Relaxed structures from a DFT study of As on Ti's site in BaTiO3 (R3m)

They can include metastable forms and reference structures, such as a clean host or a free molecule. Learned potentials proposed many of the starting structures, and made any amorphous part.

A periodic cell (1 As, 26 Ba, 78 O and 25 Ti atoms, charge -1), relaxed in r2SCAN:
130
Lattice="-2.8399 11.4772 -4.6628 -8.5196 -1.6396 -9.3255 -5.6797 6.5584 9.3255" pbc="T T T"
O -9.964 9.034 -11.688
O -9.915 4.11 -11.56
As -11.355 9.831 -10.766
Ba -8.562 8.212 -9.318
O -8.506 3.252 -9.245
O -9.943 5.67 -9.216
O -7.045 10.687 -9.223
O -11.361 7.984 -9.123
O -12.96 10.754 -9.123
O -9.757 10.758 -9.129
Ti -8.507 1.625 -8.259
Ti -11.356 6.459 -8.201
Ti -8.439 11.522 -8.207
Ba -11.354 9.832 -7.066
O -8.515 -0.031 -7.039
Ba -8.513 4.893 -6.972
Ba -5.673 9.831 -6.993
O -9.96 2.44 -6.889
O -7.077 2.451 -6.894
O -11.357 4.853 -6.853
O -5.69 4.885 -6.892
O -9.9 7.357 -6.867
O -7.118 7.378 -6.895
O -8.487 9.801 -6.871
O -12.766 12.333 -6.866
O -9.945 12.332 -6.871
Ti -11.359 3.234 -5.882
Ti -5.678 3.262 -5.894
Ti -8.518 8.189 -5.906
Ti -11.352 13.115 -5.901
Ba -8.518 1.585 -4.654
Ba -5.682 6.546 -4.65
O -5.629 1.669 -4.562
O -9.901 4.093 -4.552
O -7.116 4.097 -4.562
O -4.23 4.128 -4.566
O -8.506 6.518 -4.551
Ba -11.351 6.551 -4.649
O -12.752 9.028 -4.57
O -9.955 9.026 -4.568
O -7.073 9.014 -4.556
O -4.287 9.009 -4.587
O -11.355 11.447 -4.566
O -5.686 11.446 -4.585
Ba -14.196 11.471 -4.646
Ba -8.517 11.477 -4.648
O -15.59 13.939 -4.586
O -12.79 13.951 -4.556
O -9.924 13.944 -4.546
Ti -8.509 4.903 -3.567
Ti -2.837 4.92 -3.57
Ti -11.348 9.836 -3.586
Ti -5.677 9.837 -3.597
Ti -14.198 14.744 -3.595
O -4.226 10.661 -2.366
Ba -11.358 3.285 -2.324
Ba -5.674 3.293 -2.313
Ba -14.185 8.201 -2.338
Ba -8.507 8.197 -2.323
Ba -2.832 8.175 -2.315
Ba -11.369 13.113 -2.313
Ba -5.695 13.112 -2.318
O -4.216 0.852 -2.204
O -8.512 3.258 -2.225
O -2.841 3.26 -2.232
O -7.068 5.75 -2.225
O -4.277 5.748 -2.227
O -12.743 5.756 -2.244
O -9.949 5.753 -2.238
O -11.345 8.169 -2.241
O -5.66 8.176 -2.221
O -12.802 10.673 -2.235
O -9.914 10.662 -2.236
O -7.107 10.67 -2.225
O -14.211 13.105 -2.232
O -8.527 13.081 -2.226
O -12.771 15.599 -2.224
Ti -2.821 1.651 -1.235
Ti -11.339 6.557 -1.248
Ti -5.66 6.565 -1.231
Ti -14.207 11.466 -1.223
Ti -8.512 11.477 -1.23
Ba -8.513 4.922 0.01
Ba -2.843 4.89 0.011
Ba -11.351 9.836 -0.001
Ba -5.635 9.856 0.011
Ba -8.552 14.759 0.011
O -4.281 2.468 0.115
O -1.397 2.483 0.072
O -11.338 4.897 0.073
O -5.691 4.873 0.107
O -4.264 7.309 0.112
O -12.788 7.404 0.07
O -9.91 7.394 0.095
O -7.116 7.397 0.099
O -8.513 9.811 0.098
O -12.773 12.309 0.101
O -9.99 12.3 0.097
O -7.155 12.317 0.109
O -11.378 14.727 0.1
O -5.734 14.778 0.113
Ti -5.69 3.275 1.097
Ti -8.501 8.204 1.088
Ti -11.38 13.111 1.091
Ti -5.76 13.146 1.132
Ba -5.689 6.543 2.346
Ba -11.336 6.565 2.332
Ba -8.538 11.471 2.348
O -7.127 4.103 2.437
O -4.243 4.096 2.438
O -8.514 6.531 2.425
O -9.961 9.032 2.425
O -7.082 9.028 2.425
O -9.928 13.941 2.428
O -8.528 16.366 2.422
O -4.3 9.002 2.459
O -5.707 11.447 2.456
O -7.152 13.949 2.465
Ti -8.538 4.923 3.429
Ti -5.67 9.835 3.423
Ti -8.545 14.758 3.433
Ba -8.496 8.212 4.665
O -7.062 5.753 4.757
O -4.286 5.761 4.764
O -5.685 8.176 4.768
O -7.124 10.671 4.774
O -8.524 13.098 4.774
Ti -5.672 6.556 5.74
O -7.121 7.399 7.087
Ba -5.668 6.554 9.256

A periodic cell (1 As, 12 Ba, 36 O and 11 Ti atoms, charge +1), relaxed in HSE06:
60
Lattice="-5.6797 6.5584 -4.6628 2.8399 8.198 4.6628 5.6797 6.5584 -4.6628" pbc="T T T"
Ba -0.014 9.863 -6.991
O -2.844 9.828 -6.879
O 2.81 9.797 -6.873
O 1.386 12.339 -6.92
O -0.003 14.694 -6.925
O -1.226 12.415 -6.675
As 0.162 13.197 -6.047
Ti 2.945 8.307 -5.811
O 1.123 13.788 -4.751
Ba -2.79 11.516 -4.656
Ba 2.828 11.508 -4.665
O -2.86 6.515 -4.567
O -1.408 8.99 -4.562
O 1.385 8.974 -4.572
O 4.227 9.019 -4.602
O 4.14 13.939 -4.558
O 2.827 6.495 -4.52
O 0.007 11.334 -4.527
O 2.766 16.317 -4.55
Ti 0.009 9.8 -3.625
Ti 5.766 9.913 -3.577
Ti 2.994 14.853 -3.426
Ba -0.053 13.114 -2.393
Ba -0.005 3.297 -2.334
Ba -2.788 8.224 -2.325
Ba 2.84 8.181 -2.321
O 2.765 13.079 -2.271
Ba 5.679 13.127 -2.333
O 1.341 15.568 -2.266
O 4.201 15.552 -2.283
O -1.382 5.747 -2.229
O 1.41 5.745 -2.213
O -0.01 8.142 -2.213
O 1.42 10.641 -2.231
O -1.509 10.667 -2.205
O 4.182 10.665 -2.236
O 7.059 10.657 -2.247
O -2.895 13.054 -2.187
O -1.425 15.639 -2.194
Ti 0.012 6.569 -1.277
Ti 2.789 11.44 -1.313
Ti -0.011 16.402 -1.284
Ti -2.849 11.482 -1.248
Ba 5.656 9.815 0.002
Ba -0.015 9.851 0
Ba 2.813 14.755 -0.005
O 1.367 2.506 0.113
O -0.015 4.872 0.114
O 1.371 7.405 0.118
O 2.772 9.855 0.109
O -1.419 12.295 0.104
O 1.352 12.326 0.088
O 4.251 12.311 0.076
O 7.033 12.312 0.148
O 4.095 7.476 0.175
Ti 0.009 13.121 1.013
Ti 5.577 13.063 1.017
Ti 2.767 8.247 1.06
O 1.334 9.043 2.466
Ba 2.828 8.19 4.627

A periodic cell (1 As, 12 Ba, 36 O and 11 Ti atoms, net moment 1 μB), relaxed in HSE06:
60
Lattice="-5.6797 6.5584 -4.6628 2.8399 8.198 4.6628 5.6797 6.5584 -4.6628" pbc="T T T"
O -2.831 9.83 -6.893
O 2.838 9.817 -6.891
O -1.341 12.312 -6.883
O 1.356 12.317 -6.882
O 1.47 17.275 -6.909
As 0.005 12.852 -5.877
Ba 2.854 11.471 -4.652
O 0.006 11.555 -4.685
Ba 0.008 16.332 -4.699
O 4.278 9.078 -4.605
Ba -2.846 11.473 -4.65
O 4.268 13.996 -4.566
O 2.867 16.389 -4.559
O 1.383 18.86 -4.555
O -2.843 6.537 -4.542
O 2.851 6.512 -4.534
O -1.384 9.062 -4.539
O 1.392 9.061 -4.544
O 1.551 13.989 -4.48
Ti 5.685 9.729 -3.558
Ti 2.895 14.774 -3.588
Ti -0.003 9.653 -3.471
O 5.68 8.355 -2.39
Ba -0.001 13.143 -2.369
Ba -2.866 8.181 -2.317
Ba 2.87 8.163 -2.327
O 0 8.263 -2.291
O -1.437 10.717 -2.253
O 1.445 10.714 -2.256
O 4.218 10.713 -2.252
Ba 5.683 13.127 -2.335
Ba 2.838 17.979 -2.336
O -1.39 5.786 -2.226
O 1.387 5.784 -2.223
O -2.858 13.102 -2.196
O 2.867 13.098 -2.198
O -1.388 15.629 -2.208
O 1.39 15.624 -2.2
O 4.304 15.612 -2.195
Ti -2.837 11.485 -1.28
Ti 2.842 11.469 -1.296
Ti -0.006 16.415 -1.28
Ti 5.692 16.424 -1.262
Ti 0.001 6.427 -1.165
O -0.001 5.004 0.036
Ba -0.001 9.85 -0.009
Ba -2.84 14.742 -0.005
Ba 2.851 14.739 0.001
O 1.404 2.529 0.062
O 1.418 7.44 0.096
O 2.818 9.844 0.095
O -1.374 12.328 0.11
O 1.388 12.335 0.102
O 4.297 12.303 0.109
O 4.132 7.44 0.179
Ti 0.021 13.108 1.03
Ti 5.667 13.073 1.036
Ti 2.79 8.233 1.066
Ba 2.847 11.469 2.325
O 1.381 9.057 2.458

A periodic cell (1 As, 12 Ba, 36 O and 11 Ti atoms, charge -1), relaxed in HSE06:
60
Lattice="-5.6797 6.5584 -4.6628 2.8399 8.198 4.6628 5.6797 6.5584 -4.6628" pbc="T T T"
O -2.842 9.79 -6.898
O 2.841 9.784 -6.903
O -1.371 12.154 -6.93
O 1.382 12.166 -6.93
O 1.465 17.257 -6.929
As 0.002 12.77 -5.89
O 0.006 11.372 -4.663
Ba 2.859 11.471 -4.65
Ba 0.003 16.274 -4.704
Ba 2.834 21.294 -4.661
O 4.259 9.082 -4.629
O 4.289 13.989 -4.56
O 2.869 16.376 -4.568
O 1.379 18.807 -4.579
O -2.871 6.516 -4.537
O 2.871 6.48 -4.522
O -1.394 9 -4.53
O 1.405 8.999 -4.534
O 1.615 13.967 -4.392
Ti 5.688 9.757 -3.582
Ti 2.926 14.765 -3.552
Ti -0.01 9.667 -3.522
O 5.675 8.409 -2.46
Ba 0.002 13.124 -2.376
Ba 2.836 17.94 -2.353
Ba 2.878 8.147 -2.317
Ba -2.878 8.161 -2.307
O 0 8.233 -2.272
O -1.449 10.693 -2.266
O 1.457 10.7 -2.251
O 4.219 10.708 -2.251
Ba 5.679 13.108 -2.325
O -1.399 5.783 -2.228
O 1.39 5.777 -2.221
O -2.883 13.086 -2.171
O 2.889 13.089 -2.166
O -1.408 15.613 -2.192
O 1.387 15.605 -2.183
O 4.308 15.59 -2.172
Ti -2.848 11.466 -1.278
Ti 2.849 11.459 -1.272
Ti -0.022 16.402 -1.271
Ti -0.001 6.464 -1.18
Ti 5.698 16.43 -1.244
O 1.414 2.531 0.036
Ba 2.821 4.912 0.011
O -0.005 5.013 0.028
Ba -0.001 9.845 -0.031
Ba 2.848 14.712 0.02
O 1.393 7.438 0.101
O 2.811 9.845 0.098
O -1.379 12.296 0.073
O 1.382 12.319 0.108
O 4.299 12.272 0.123
O 4.065 7.425 0.267
Ti 5.699 13.047 1.048
Ti -0.016 13.094 1.037
Ti 2.757 8.238 1.099
Ba 2.842 11.48 2.322
O 1.379 9.035 2.48

A periodic cell (1 As, 12 Ba, 36 O and 11 Ti atoms, charge +1), relaxed in DD-RSH-CAM:
60
Lattice="-5.6797 6.5584 -4.6628 2.8399 8.198 4.6628 5.6797 6.5584 -4.6628" pbc="T T T"
Ba -0.013 9.867 -6.981
O 1.405 12.359 -6.953
O 0.014 14.717 -6.971
O -2.833 9.831 -6.884
O 2.807 9.797 -6.863
O -1.184 12.433 -6.644
As 0.2 13.242 -6.129
Ti 2.936 8.323 -5.807
O 1.076 13.765 -4.786
Ba -2.763 11.52 -4.651
Ba 2.832 11.515 -4.66
O -2.858 6.513 -4.58
O 1.409 8.942 -4.568
O -1.398 8.965 -4.559
O 4.238 9.027 -4.606
O 2.837 6.472 -4.5
O 0.024 11.267 -4.486
O 4.124 13.952 -4.541
O 2.759 16.313 -4.535
Ti 0.03 9.764 -3.607
Ti 5.77 9.916 -3.593
Ti 3 14.863 -3.405
Ba -0.065 13.105 -2.417
Ba -0.014 3.299 -2.335
Ba -2.757 8.233 -2.33
Ba 2.847 8.175 -2.318
O 2.757 13.08 -2.27
Ba 5.668 13.126 -2.332
O 1.342 15.57 -2.272
O 4.206 15.561 -2.276
O 1.413 5.737 -2.208
O -1.372 5.752 -2.226
O 0 8.126 -2.2
O 1.431 10.628 -2.223
O -1.528 10.665 -2.187
O 4.174 10.67 -2.231
O 7.055 10.658 -2.243
O -2.909 13.044 -2.179
O -1.418 15.657 -2.185
Ti 0.023 6.552 -1.27
Ti 2.786 11.438 -1.309
Ti 0 16.403 -1.281
Ti -2.871 11.476 -1.246
Ba 5.638 9.804 0.005
Ba -0.026 9.864 -0.005
Ba 2.814 14.745 -0.005
O 1.37 2.523 0.106
O -0.011 4.881 0.114
O 1.349 7.412 0.118
O 2.749 9.869 0.108
O -1.416 12.307 0.11
O 1.348 12.329 0.083
O 4.249 12.304 0.077
O 4.053 7.51 0.205
O 7.028 12.297 0.151
Ti 5.569 13.046 1.011
Ti 0.006 13.126 0.992
Ti 2.733 8.266 1.06
O 1.326 9.048 2.472
Ba 2.818 8.188 4.588

A periodic cell (1 As, 12 Ba, 36 O and 11 Ti atoms, net moment 1 μB), relaxed in DD-RSH-CAM:
60
Lattice="-5.6797 6.5584 -4.6628 2.8399 8.198 4.6628 5.6797 6.5584 -4.6628" pbc="T T T"
O -2.826 9.834 -6.89
O 2.833 9.813 -6.891
O -1.334 12.305 -6.882
O 1.35 12.314 -6.883
O 1.478 17.277 -6.907
As 0.006 12.821 -5.895
O 0.006 11.554 -4.693
Ba 0.008 16.32 -4.709
O 4.276 9.08 -4.614
Ba 2.856 11.473 -4.648
O 4.273 13.998 -4.559
O 2.873 16.388 -4.558
O -2.847 6.528 -4.534
O 2.853 6.497 -4.524
O -1.373 9.067 -4.533
O 1.388 9.056 -4.54
O 1.569 13.998 -4.467
O 1.379 18.858 -4.548
Ti 5.681 9.736 -3.57
Ti 2.902 14.775 -3.588
Ti 0.002 9.652 -3.463
O 5.68 8.368 -2.407
Ba 0 13.15 -2.379
Ba -2.869 8.185 -2.321
Ba 2.876 8.165 -2.325
O 0.001 8.257 -2.291
O 1.446 10.715 -2.255
O 4.208 10.716 -2.253
Ba 5.689 13.121 -2.332
Ba 2.843 17.956 -2.345
O -1.389 5.788 -2.22
O 1.383 5.784 -2.215
O -1.438 10.719 -2.249
O -2.857 13.099 -2.185
O 2.87 13.094 -2.194
O -1.383 15.641 -2.204
O 1.381 15.634 -2.19
O 4.309 15.611 -2.191
Ti -2.837 11.485 -1.282
Ti 2.841 11.469 -1.3
Ti -0.012 16.424 -1.277
Ti 5.695 16.429 -1.264
Ti 0 6.432 -1.165
Ba 2.829 4.919 0.026
O -0.003 5.003 0.036
Ba -0.003 9.854 -0.016
Ba 2.849 14.735 -0.001
O 1.4 2.538 0.056
O 1.411 7.443 0.102
O 2.811 9.844 0.094
O -1.367 12.335 0.113
O 1.385 12.337 0.099
O 4.298 12.299 0.106
O 4.114 7.449 0.194
Ti 0.032 13.105 1.021
Ti 5.657 13.058 1.027
Ti 2.782 8.237 1.062
Ba 2.845 11.474 2.32
O 1.377 9.06 2.455
Ba 2.839 8.19 4.645

A periodic cell (1 As, 12 Ba, 36 O and 11 Ti atoms, charge -1), relaxed in DD-RSH-CAM:
60
Lattice="-5.6797 6.5584 -4.6628 2.8399 8.198 4.6628 5.6797 6.5584 -4.6628" pbc="T T T"
O -2.839 9.79 -6.899
O 2.838 9.777 -6.904
O -1.362 12.131 -6.93
O 1.375 12.147 -6.929
As 0.002 12.728 -5.905
O 0.008 11.367 -4.684
Ba 0.006 16.254 -4.723
O 4.256 9.088 -4.643
Ba 2.863 11.471 -4.642
O 4.294 13.991 -4.555
O 2.875 16.371 -4.569
O 1.376 18.799 -4.576
O -2.879 6.508 -4.527
O 2.879 6.463 -4.508
O -1.388 9.005 -4.525
O 1.403 8.997 -4.532
O 1.631 13.971 -4.377
Ti 5.687 9.764 -3.593
Ti 2.936 14.764 -3.551
Ti -0.009 9.661 -3.519
O 5.674 8.429 -2.479
Ba 0 13.127 -2.384
Ba 2.837 17.912 -2.361
Ba 2.889 8.144 -2.319
Ba -2.888 8.164 -2.31
O 0.001 8.242 -2.279
O -4.206 10.705 -2.267
O -1.451 10.697 -2.266
O 4.21 10.714 -2.251
Ba 5.685 13.105 -2.32
O -1.396 5.793 -2.218
O 1.383 5.785 -2.209
O 1.46 10.706 -2.25
O -2.886 13.082 -2.159
O 2.895 13.087 -2.157
O -1.405 15.624 -2.188
O 1.372 15.611 -2.173
O 4.314 15.587 -2.171
Ti -2.846 11.467 -1.278
Ti 2.849 11.457 -1.273
Ti -0.029 16.41 -1.268
Ti -0.001 6.472 -1.175
Ti 5.701 16.434 -1.248
O 1.413 2.544 0.027
Ba 2.818 4.919 0.021
O -0.006 5.019 0.027
Ba -0.004 9.85 -0.041
Ba 2.85 14.711 0.022
Ba 8.512 14.742 -0.001
O 1.387 7.446 0.104
O 2.804 9.848 0.099
O -1.373 12.299 0.075
O 1.374 12.326 0.11
O 4.303 12.27 0.124
O 4.051 7.436 0.281
Ti 5.699 13.032 1.045
Ti -0.015 13.093 1.034
Ti 2.748 8.243 1.098
Ba 2.842 11.491 2.316
O 1.378 9.04 2.478

A periodic cell (12 Ba, 36 O and 12 Ti atoms), relaxed in DD-RSH-CAM:
60
Lattice="-5.6797 6.5584 -4.6628 2.8399 8.198 4.6628 5.6797 6.5584 -4.6628" pbc="T T T"
O -2.844 9.795 -6.871
O 2.822 9.781 -6.877
O -1.367 12.321 -6.87
O 1.395 12.32 -6.895
O -0.004 14.72 -6.897
O 1.412 17.221 -6.921
Ti 2.923 8.26 -5.869
Ti 0.055 13.144 -5.929
Ba 5.675 6.559 -4.663
Ba -2.809 11.494 -4.691
Ba 2.845 11.506 -4.669
Ba 0.009 16.384 -4.67
O 1.374 9.021 -4.563
O 4.223 9.002 -4.612
O 1.417 13.936 -4.584
O 4.217 13.959 -4.565
O 2.821 16.356 -4.57
O -2.847 6.519 -4.549
O 2.828 6.501 -4.55
O -1.385 9.033 -4.542
O 0.006 11.412 -4.54
Ti 0.011 9.823 -3.616
Ti 5.741 9.875 -3.566
Ti 2.917 14.807 -3.568
Ba 0.014 13.122 -2.37
Ba 0.014 3.296 -2.342
Ba -2.824 8.201 -2.325
Ba 2.859 8.181 -2.34
Ba 5.672 13.14 -2.333
O 4.202 15.548 -2.294
Ba 2.847 18.043 -2.342
O -1.378 5.761 -2.219
O 1.38 5.764 -2.21
O 0.002 8.158 -2.215
O -1.483 10.686 -2.212
O 1.453 10.662 -2.213
O 4.206 10.664 -2.22
O 2.827 13.049 -2.218
O -2.858 13.062 -2.209
O -1.396 15.604 -2.204
O 1.354 15.602 -2.224
Ti 0.002 6.57 -1.288
Ti -2.829 11.486 -1.274
Ti 2.837 11.461 -1.285
Ti 0.001 16.391 -1.283
Ba 0.007 9.85 0.007
Ba 2.853 14.754 -0.032
O 1.355 2.49 0.123
O -0.015 4.86 0.125
O 1.447 7.4 0.121
O 4.202 7.414 0.128
O 2.829 9.802 0.122
O -1.395 12.317 0.101
O 1.367 12.324 0.119
O 4.303 12.316 0.125
O 7.059 12.309 0.109
Ti -0.005 13.131 1.04
Ti 2.833 8.206 1.052
Ti 5.689 13.108 1.054
O 1.357 9.039 2.446
